Relaxed structures: In4PSb3

In In4PSb3, a fraction x of the Sb atoms was replaced by As. Every composition used one cell of 8 atoms with 3 of these sites, and the atoms and the lattice relaxed.

In4PSb2As (Pm), relaxed in PBEsol (VASP):
{"group": "Pm", "cell": {"a": 6.226, "b": 4.418, "c": 8.872, "beta": 90.03}, "sites": [["As", "1b", 0.2503, 0.5, 0.7368], ["In", "1a", 0.0114, 0, 0.7332], ["In", "1a", 0.9785, 0, 0.2703], ["In", "1b", 0.4786, 0.5, 0.986], ["In", "1b", 0.5275, 0.5, 0.5106], ["P", "1a", 0.7498, 0, 0.5093], ["Sb", "1a", 0.7523, 0, 0.9948], ["Sb", "1b", 0.2516, 0.5, 0.259]]}
